Relaxed structures: MnBiVO5

In MnBiVO5, one Mn atom in 4 was replaced by Cr, Cu or Ag. All runs used one cell of 32 atoms, in which the atoms and the lattice relaxed.

Cr substituting for Mn in MnBiVO5 (P1), 1 in 4, spin-polarized, relaxed in HSE06:
32
Lattice="3.2667 -2.6737 6.1787 -2.8713 4.1813 6.0745 -4.516 -6.8666 0.0292" pbc="T T T"
O -2.394 -4.598 1.415
O -1.66 -1.893 1.61
O -0.535 0.921 2.161
V -2.395 -3.213 2.43
O -3.967 -2.841 2.869
O -2.578 -6.577 3.717
V -4.251 -6.271 3.75
O -1.512 -3.616 3.826
Mn 0.345 -2.79 4.468
O -0.523 -0.848 4.479
Cr -4.976 -2.893 4.601
O -4.395 -4.773 4.845
O -3.394 -2.497 5.721
Bi -2.395 -4.361 5.838
O 1.972 -2.6 5.822
Bi -3.165 2.441 5.771
O -6.024 -2.848 6.317
Bi -1.753 -0.974 6.291
Bi -1.045 -7.908 6.418
O -0.793 -2.806 6.428
O 0.254 -0.334 7.396
O -3.689 -4.472 7.78
Mn 0.837 -2.545 7.796
Mn -4.521 -2.481 7.913
O -2.574 -1.835 8.465
V 0.185 0.99 8.484
O -1.413 1.266 8.79
O -0.13 -2.397 9.627
V -1.75 -2.215 9.899
O -3.47 -6.236 9.991
O -2.347 -3.678 10.628
O -1.874 -0.865 10.973

Cr substituting for Mn in MnBiVO5 (P1), 1 in 4, spin-polarized, relaxed in PBEsol:
32
Lattice="3.2089 -2.6302 6.1127 -2.8131 4.0943 5.9977 -4.5001 -6.798 0.0441" pbc="T T T"
O -2.303 -4.568 1.343
O -1.693 -1.771 1.635
O -0.506 0.873 2.182
V -2.379 -3.178 2.407
O -4.005 -2.893 2.822
O -2.558 -6.52 3.539
V -4.216 -6.26 3.755
O -1.463 -3.575 3.824
Mn 0.343 -2.82 4.427
O -0.419 -0.888 4.434
Cr -4.963 -2.915 4.521
O -4.38 -4.844 4.804
O -3.39 -2.508 5.671
Bi -2.295 -4.354 5.832
O 1.888 -2.501 5.765
Bi -3.107 2.369 5.759
Bi -1.066 -7.743 6.337
O -5.962 -2.873 6.284
Bi -1.806 -0.97 6.296
O -0.758 -2.815 6.398
O 0.265 -0.414 7.315
O -3.688 -4.401 7.693
Mn -4.46 -2.483 7.73
Mn 0.827 -2.455 7.741
O -2.604 -1.79 8.302
V 0.158 0.961 8.386
O -1.488 1.213 8.679
O -0.1 -2.37 9.515
V -1.759 -2.185 9.78
O -3.484 -6.208 9.92
O -2.392 -3.651 10.517
O -1.905 -0.807 10.86

Cu substituting for Mn in MnBiVO5 (P1), 1 in 4, spin-polarized, relaxed in HSE06:
32
Lattice="3.2763 -2.7582 6.1703 -2.9134 4.2958 6.0755 -4.4577 -6.9794 0.0355" pbc="T T T"
O -2.349 -4.638 1.402
O -1.7 -1.91 1.64
O -0.504 0.871 2.265
V -2.386 -3.262 2.444
O -3.958 -2.937 2.884
O -2.569 -6.818 3.519
V -4.175 -6.503 3.785
O -1.485 -3.672 3.842
Mn 0.396 -2.892 4.475
O -0.442 -0.921 4.461
Cu -4.972 -2.845 4.583
O -4.264 -5.205 4.881
O -3.377 -2.611 5.758
Bi -3.158 2.62 5.781
Bi -2.32 -4.42 5.86
O 1.986 -2.641 5.87
O -6.011 -2.758 6.304
Bi -0.952 -8.021 6.433
Bi -1.768 -1.03 6.356
O -0.771 -2.849 6.452
O 0.206 -0.368 7.446
O -3.631 -4.578 7.764
Mn 0.849 -2.639 7.832
Mn -4.469 -2.547 7.786
O -2.589 -1.752 8.385
V 0.16 1.007 8.481
O -1.432 1.326 8.764
O -0.195 -2.486 9.629
V -1.793 -2.121 9.876
O -3.468 -6.322 10.007
O -2.555 -3.425 10.641
O -1.82 -0.721 10.896

Cu substituting for Mn in MnBiVO5 (P1), 1 in 4, spin-polarized, relaxed in PBEsol:
32
Lattice="3.1296 -2.6768 6.0524 -2.8354 4.2198 6.0099 -4.389 -6.9059 0.0458" pbc="T T T"
O -2.111 -4.541 1.247
O -1.615 -1.739 1.651
V -2.317 -3.188 2.328
O -0.627 0.961 2.298
O -3.972 -2.961 2.477
O -2.438 -6.645 3.266
V -4.079 -6.42 3.708
O -1.563 -3.57 3.863
Cu -4.794 -2.749 4.238
Mn 0.316 -2.911 4.42
O -0.357 -0.96 4.384
O -4.191 -5.151 4.845
O 1.883 -2.526 5.725
O -3.47 -2.57 5.829
Bi -2.987 2.554 5.816
Bi -2.297 -4.408 5.881
Bi -1.788 -0.963 6.221
Bi -1.03 -7.827 6.359
O -0.758 -2.808 6.378
O -5.96 -2.785 6.629
O 0.157 -0.42 7.33
Mn -4.368 -2.482 7.583
O -3.689 -4.488 7.709
Mn 0.751 -2.506 7.728
O -2.681 -1.797 8.251
V 0.054 0.978 8.395
O -1.59 1.239 8.656
O -0.208 -2.442 9.5
V -1.846 -2.14 9.778
O -3.486 -6.269 9.91
O -2.524 -3.535 10.52
O -1.933 -0.736 10.807

Cu substituting for Mn in MnBiVO5 (P1), 1 in 4, spin-polarized, relaxed in r2SCAN:
32
Lattice="3.2113 -2.7027 6.1086 -2.8723 4.2431 6.0387 -4.4646 -6.9453 0.0382" pbc="T T T"
O -2.31 -4.62 1.346
O -1.699 -1.849 1.642
O -0.511 0.892 2.24
V -2.392 -3.242 2.41
O -3.995 -2.945 2.813
O -2.54 -6.746 3.509
V -4.179 -6.464 3.767
O -1.499 -3.663 3.825
Mn 0.358 -2.899 4.43
O -0.436 -0.952 4.403
Cu -4.972 -2.871 4.524
O -4.309 -5.176 4.889
O -3.397 -2.58 5.715
O 1.924 -2.584 5.801
Bi -3.088 2.551 5.802
Bi -2.328 -4.409 5.856
Bi -1.036 -7.918 6.335
O -5.972 -2.787 6.304
Bi -1.811 -0.999 6.264
O -0.786 -2.829 6.415
O 0.212 -0.373 7.356
O -3.674 -4.503 7.729
Mn -4.462 -2.496 7.739
Mn 0.81 -2.545 7.762
O -2.612 -1.725 8.308
V 0.125 1.009 8.408
O -1.502 1.298 8.677
O -0.175 -2.453 9.561
V -1.804 -2.114 9.805
O -3.516 -6.303 9.943
O -2.566 -3.458 10.535
O -1.866 -0.722 10.854

Ag substituting for Mn in MnBiVO5 (P1), 1 in 4, spin-polarized, relaxed in HSE06:
32
Lattice="3.2852 -2.8165 6.2286 -2.9147 4.3568 6.1154 -4.3944 -7.0378 0.0384" pbc="T T T"
O -1.956 -4.666 1.295
O -1.524 -1.878 1.657
O -3.849 -3.126 2.243
V -2.213 -3.32 2.317
O -0.63 0.897 2.445
O -2.46 -6.852 3.26
V -4.044 -6.59 3.801
O -1.613 -3.619 3.933
Ag -4.773 -2.624 4.237
Mn 0.413 -2.962 4.547
O -0.298 -0.941 4.551
O -4.061 -5.323 4.91
Bi -3.099 2.718 5.87
Bi -2.259 -4.464 5.995
O 2.065 -2.643 5.982
O -3.36 -2.66 6.109
Bi -1.676 -1.037 6.45
O -0.696 -2.871 6.519
Bi -0.857 -8.121 6.693
O -5.977 -2.758 6.723
O 0.16 -0.421 7.555
Mn -4.374 -2.548 7.73
O -3.636 -4.658 7.864
Mn 0.843 -2.736 7.956
O -2.687 -1.838 8.492
V 0.044 0.994 8.566
O -1.569 1.298 8.782
O -0.311 -2.621 9.712
V -1.87 -2.134 10.014
O 0.773 0.631 10.051
O -2.694 -3.347 10.836
O -1.802 -0.703 10.985

Ag substituting for Mn in MnBiVO5 (P1), 1 in 4, spin-polarized, relaxed in PBEsol:
32
Lattice="3.1752 -2.7118 6.1298 -2.8402 4.2511 6.0564 -4.3959 -6.9458 0.0396" pbc="T T T"
O -1.949 -4.566 1.225
O -1.58 -1.755 1.673
V -2.26 -3.237 2.284
O -0.656 0.923 2.388
O -2.449 -6.694 3.256
V -4.073 -6.491 3.765
O -1.617 -3.572 3.892
Ag -4.708 -2.723 4.168
Mn 0.341 -2.927 4.477
O -0.322 -0.995 4.453
O -4.146 -5.247 4.927
O 1.934 -2.522 5.848
Bi -3 2.612 5.871
Bi -2.248 -4.454 5.959
O -3.375 -2.608 6.008
Bi -1.754 -0.994 6.315
O -0.708 -2.845 6.448
Bi -0.978 -7.894 6.537
O -5.931 -2.779 6.691
O 0.158 -0.444 7.431
Mn -4.34 -2.517 7.669
O -3.658 -4.548 7.795
Mn 0.773 -2.556 7.834
O -0.76 -5.797 8.268
O -2.668 -1.785 8.362
V 0.024 0.972 8.466
O -1.619 1.262 8.706
O -0.239 -2.517 9.593
V -1.848 -2.099 9.891
O 0.777 0.577 9.949
O -2.653 -3.384 10.663
O -1.87 -0.664 10.892

Ag substituting for Mn in MnBiVO5 (P1), 1 in 4, spin-polarized, relaxed in r2SCAN:
32
Lattice="3.201 -2.7275 6.1596 -2.8789 4.2941 6.102 -4.4226 -6.9867 0.0348" pbc="T T T"
O -1.979 -4.607 1.243
O -1.55 -1.8 1.673
V -2.261 -3.263 2.289
O -0.639 0.949 2.409
O -2.476 -6.744 3.277
V -4.095 -6.506 3.782
O -1.656 -3.586 3.909
Ag -4.777 -2.725 4.206
Mn 0.348 -2.93 4.491
O -0.336 -0.945 4.488
O -4.153 -5.25 4.928
O 1.976 -2.555 5.889
Bi -3.039 2.645 5.91
Bi -2.274 -4.448 5.991
O -3.396 -2.621 6.064
Bi -1.759 -0.996 6.356
O -0.739 -2.837 6.469
Bi -0.986 -7.962 6.557
O -5.99 -2.767 6.721
O 0.133 -0.421 7.473
Mn -4.385 -2.513 7.715
O -3.679 -4.583 7.839
Mn 0.775 -2.589 7.886
O -0.719 -5.797 8.329
O -2.69 -1.783 8.427
V 0.006 0.992 8.508
O -1.63 1.296 8.724
O -0.285 -2.554 9.671
V -1.882 -2.105 9.957
O 0.734 0.596 9.997
O -2.708 -3.373 10.728
O -1.875 -0.679 10.959
